Tetragonal HfZr3Nb4N4 from first principles

This crystal was built from ZrTaN (P4/nmm) by replacing 25% of the Zr by Hf in an ordered pattern, then replacing Ta by Nb.

Method
We optimised the atoms and lattice with plane-wave r2SCAN, keeping the symmetry. For comparison we relaxed it with PBEsol and the machine-learned potential MACE-MPA-0.

Computing times, on virtual CPUs of a shared AMD EPYC server
Method | k-points | One run
r2SCAN | 7×7×7 | 82 s on 1 CPU
PBEsol | 7×7×7 | 48 s on 1 CPU
r2SCAN+SOC | 7×7×7 | 2.2 min on 2 CPUs
MACE-MPA-0 | n/a | under 1 s on 1 CPU
One run is the wall time to compute the 12-atom cell from scratch, at fixed geometry with those k-points, plus any analysis of its bands, orbitals and charges, which differs between methods.

The density of states is a broadened average over interpolated bands, and can be 20% or more from the value at the Fermi level itself.

Properties
Formation energy (eV/atom): r2SCAN gives −1.256, PBEsol gives −1.237, MACE-MPA-0 gives −1.162
Volume per atom (Å³): r2SCAN gives 14.37, PBEsol gives 14.04, MACE-MPA-0 gives 14.27
Bulk modulus (GPa): PBEsol gives 217, MACE-MPA-0 gives 228
Density of states within 0.4 eV of E_F (states/eV per atom): r2SCAN gives 0.46, PBEsol gives 0.49
Shear modulus (GPa): PBEsol gives 104, MACE-MPA-0 gives 93
Debye temperature from elasticity (K): PBEsol gives 476, MACE-MPA-0 gives 454
Highest phonon at Γ (cm⁻¹): r2SCAN gives 550, PBEsol gives 564, MACE-MPA-0 gives 519

It has no band gap in r2SCAN, and the states at the Fermi level are mainly Nb d and Zr d.

Stability
At 0 K, r2SCAN finds no imaginary vibration at the zone centre.

Structure
Tetragonal, I4mm (No. 107), with a = 4.692 Å, c = 15.663 Å
N 2a (0, 0, 0.1804), 2a (0, 0, 0.6828), 4b (0, 1/2, 0.3191)
Hf 2a (0, 0, 0.8217)
Zr 2a (0, 0, 0.3217), 4b (0, 1/2, 0.1775)
Nb 2a (0, 0, 0.0428), 2a (0, 0, 0.5436), 4b (0, 1/2, 0.4569)